Relaxed structures: ScTiN2

One point defect at a time was put into ScTiN2: N vacancy; Sc vacancy; Ti-on-Sc antisite. The perfect cell has 28 atoms. Its lattice was held, and the atoms relaxed.

A neutral N vacancy in ScTiN2 (R-3m), 28-atom cell, relaxed in PBEsol (Quantum ESPRESSO):
{"group": "R3", "cell": {"a": 8.061, "c": 15.048}, "sites": [["N", "3a", 0, 0, 0.8263], ["N", "9b", 0.0474, 0.2375, 0.4928], ["N", "9b", 0.0484, 0.2396, 0.003], ["N", "9b", 0.1413, 0.7144, 0.3356], ["N", "9b", 0.1419, 0.7142, 0.8275], ["Sc", "3a", 0, 0, 0.5815], ["Sc", "9b", 0.0475, 0.2444, 0.2452], ["Sc", "9b", 0.1424, 0.7129, 0.5823], ["Ti", "3a", 0, 0, 0.081], ["Ti", "9b", 0.0459, 0.2379, 0.7476], ["Ti", "9b", 0.1302, 0.7134, 0.0844]]}

A neutral Sc vacancy in ScTiN2 (R-3m), 28-atom cell, relaxed in PBEsol (Quantum ESPRESSO):
{"group": "R-3", "cell": {"a": 8.061, "c": 15.048}, "sites": [["N", "6c", 0, 0, 0.2446], ["N", "18f", 0.0447, 0.2369, 0.4207], ["N", "18f", 0.0495, 0.2456, 0.9078], ["Sc", "18f", 0.0508, 0.2449, 0.6668], ["Ti", "3b", 0, 0, 0.5], ["Ti", "18f", 0.0469, 0.2315, 0.1627]]}

A neutral Ti-on-Sc antisite in ScTiN2 (R-3m), 28-atom cell, relaxed in PBEsol (Quantum ESPRESSO):
{"group": "R-3", "cell": {"a": 8.061, "c": 15.048}, "sites": [["N", "6c", 0, 0, 0.2451], ["N", "18f", 0.0462, 0.2331, 0.9137], ["N", "18f", 0.0477, 0.2381, 0.4213], ["Sc", "18f", 0.0486, 0.2395, 0.6666], ["Ti", "3a", 0, 0, 0], ["Ti", "3b", 0, 0, 0.5], ["Ti", "18f", 0.0464, 0.2368, 0.166]]}
